Relaxed structures: LaCu2InO4

One point defect at a time was put into LaCu2InO4: O vacancy (site 2 of 2); Cu-on-La antisite. The perfect cell has 32 atoms. Its lattice was held, and the atoms relaxed.

LaCu2InO4 (P-3m1), relaxed in r2SCAN:
{"group": "P-3m1", "cell": {"a": 3.607, "c": 11.379}, "sites": [["Cu", "2d", "1/3", "2/3", 0.7396], ["In", "1b", 0, 0, 0.5], ["La", "1a", 0, 0, 0], ["O", "2d", "1/3", "2/3", 0.5804], ["O", "2d", "1/3", "2/3", 0.8979]]}

A neutral O vacancy (site 2 of 2) in LaCu2InO4 (P-3m1), 32-atom cell, relaxed in HSE06:
{"group": "P3m1", "cell": {"a": 7.193, "c": 11.442}, "sites": [["Cu", "1a", 0, 0, 0.2936], ["Cu", "1c", "2/3", "1/3", 0.7455], ["Cu", "3d", 0.0182, 0.5091, 0.2562], ["Cu", "3d", 0.1556, 0.3111, 0.7372], ["In", "1b", "1/3", "2/3", 0.4996], ["In", "3d", 0.3391, 0.1695, 0.4947], ["La", "1b", "1/3", "2/3", 0.9689], ["La", "3d", 0.3302, 0.1651, 0.0125], ["O", "1a", 0, 0, 0.1236], ["O", "1c", "2/3", "1/3", 0.582], ["O", "1c", "2/3", "1/3", 0.9069], ["O", "3d", 0.0044, 0.5022, 0.416], ["O", "3d", 0.0213, 0.5107, 0.0972], ["O", "3d", 0.1565, 0.313, 0.8965], ["O", "3d", 0.1614, 0.3229, 0.5767]]}

A neutral O vacancy (site 2 of 2) in LaCu2InO4 (P-3m1), 32-atom cell, relaxed in PBEsol:
{"group": "P3m1", "cell": {"a": 7.204, "c": 11.291}, "sites": [["Cu", "1a", 0, 0, 0.2994], ["Cu", "1c", "2/3", "1/3", 0.7465], ["Cu", "3d", 0.0326, 0.5163, 0.2538], ["Cu", "3d", 0.148, 0.2959, 0.7381], ["In", "1b", "1/3", "2/3", 0.5026], ["In", "3d", 0.3375, 0.1688, 0.4917], ["La", "1b", "1/3", "2/3", 0.9578], ["La", "3d", 0.3299, 0.165, 0.0168], ["O", "1a", 0, 0, 0.1314], ["O", "1c", "2/3", "1/3", 0.582], ["O", "1c", "2/3", "1/3", 0.9091], ["O", "3d", 0.0083, 0.5041, 0.4136], ["O", "3d", 0.0316, 0.5158, 0.094], ["O", "3d", 0.152, 0.304, 0.8981], ["O", "3d", 0.16, 0.32, 0.5779]]}

A neutral O vacancy (site 2 of 2) in LaCu2InO4 (P-3m1), 32-atom cell, relaxed in r2SCAN:
{"group": "P3m1", "cell": {"a": 7.213, "c": 11.379}, "sites": [["Cu", "1a", 0, 0, 0.3009], ["Cu", "1c", "2/3", "1/3", 0.7455], ["Cu", "3d", 0.0303, 0.5152, 0.255], ["Cu", "3d", 0.1495, 0.299, 0.737], ["In", "1b", "1/3", "2/3", 0.5019], ["In", "3d", 0.3375, 0.1688, 0.4919], ["La", "1b", "1/3", "2/3", 0.9574], ["La", "3d", 0.3298, 0.1649, 0.017], ["O", "1a", 0, 0, 0.1323], ["O", "1c", "2/3", "1/3", 0.5812], ["O", "1c", "2/3", "1/3", 0.9078], ["O", "3d", 0.0076, 0.5038, 0.4144], ["O", "3d", 0.031, 0.5155, 0.0957], ["O", "3d", 0.1523, 0.3045, 0.8964], ["O", "3d", 0.1606, 0.3211, 0.5772]]}

A neutral Cu-on-La antisite in LaCu2InO4 (P-3m1), 32-atom cell, spin-polarized, relaxed in HSE06:
{"group": "P-3m1", "cell": {"a": 7.193, "c": 11.442}, "sites": [["Cu", "1a", 0, 0, 0], ["Cu", "2d", "1/3", "2/3", 0.7409], ["Cu", "6i", 0.1513, 0.3026, 0.2534], ["In", "1b", 0, 0, 0.5], ["In", "3f", 0, 0.5, 0.5], ["La", "3e", 0, 0.5, 0], ["O", "2d", "1/3", "2/3", 0.5802], ["O", "2d", "1/3", "2/3", 0.9005], ["O", "6i", 0.1485, 0.2969, 0.094], ["O", "6i", 0.1655, 0.3311, 0.4149]]}

A neutral Cu-on-La antisite in LaCu2InO4 (P-3m1), 32-atom cell, spin-polarized, relaxed in PBEsol:
{"group": "P-3m1", "cell": {"a": 7.204, "c": 11.291}, "sites": [["Cu", "1a", 0, 0, 0], ["Cu", "2d", "1/3", "2/3", 0.7411], ["Cu", "6i", 0.1507, 0.3014, 0.2533], ["In", "1b", 0, 0, 0.5], ["In", "3f", 0, 0.5, 0.5], ["La", "3e", 0, 0.5, 0], ["O", "2d", "1/3", "2/3", 0.5804], ["O", "2d", "1/3", "2/3", 0.9004], ["O", "6i", 0.1511, 0.3021, 0.0951], ["O", "6i", 0.1654, 0.3308, 0.4144]]}

A neutral Cu-on-La antisite in LaCu2InO4 (P-3m1), 32-atom cell, spin-polarized, relaxed in r2SCAN:
{"group": "P-3m1", "cell": {"a": 7.213, "c": 11.379}, "sites": [["Cu", "1a", 0, 0, 0], ["Cu", "2d", "1/3", "2/3", 0.74], ["Cu", "6i", 0.1503, 0.3007, 0.2538], ["In", "1b", 0, 0, 0.5], ["In", "3f", 0, 0.5, 0.5], ["La", "3e", 0, 0.5, 0], ["O", "2d", "1/3", "2/3", 0.5797], ["O", "2d", "1/3", "2/3", 0.899], ["O", "6i", 0.1496, 0.2992, 0.0958], ["O", "6i", 0.1653, 0.3307, 0.4148]]}
